Computed properties of FeOsBi2I2 (P2/m)

The starting structure is that of FeTe2 (Pnnm), with half of the Fe replaced by Os and Te replaced by equal parts of Bi and I in one ordered arrangement.

Structure relaxed by PBEsol in the program VASP. Relaxed separately: the machine-learned potential SevenNet-0.

Computing times, on virtual CPUs of a shared server
Method | k-points | One run
PBEsol (VASP) | 6×9×5 | 3.6 min on 8 CPUs
SevenNet-0 | n/a | under 1 s on 1 CPU
One run is the wall time to compute the 6-atom cell from scratch, at fixed geometry with those k-points, plus any analysis of its bands, orbitals and charges, which differs between methods.

A machine-learned potential finds that this structure, once disturbed, distorts and gains at least 12 meV per atom. The density of states is a broadened average over interpolated bands, and can be 20% or more from the value at the Fermi level itself. The formation energy's elemental references include the I2 molecule. The spins were started parallel, and another order may lie lower.

Property | Method and value
Formation energy (eV/atom) | PBEsol gives 0.195, SevenNet-0 gives 0.317
Spin moment per atom (μB) | PBEsol gives 0.09
Volume per atom (Å³) | PBEsol gives 23.77, SevenNet-0 gives 26.65
Bulk modulus (GPa) | SevenNet-0 gives 40
Density of states at E_F (states/eV per atom) | PBEsol gives 0.66

It has no band gap in PBEsol, and the states at the Fermi level are mainly Fe d and Os d. In Quantum ESPRESSO, PBEsol gives a formation energy of 0.237 eV/atom and a spin moment per atom of 0.14 μB.

At 0 K, SevenNet-0 finds it unstable, with imaginary vibration in a supercell of 48 atoms (down to 29i cm⁻¹). In PBEsol it is unstable against its elements.

The crystal is monoclinic (P2/m). Its primitive cell in POSCAR format:
FeOsBi2I2
1.0
0 -0.4704 5.7959
3.7953 0 0
0 6.4839 0.0002
Fe I Os Bi
1 2 1 2
Direct
0.5 0.5 0.5
0.2432 0 0.3599
0.7568 0 0.6401
0 0 0
0.2854 0.5 0.8496
0.7146 0.5 0.1504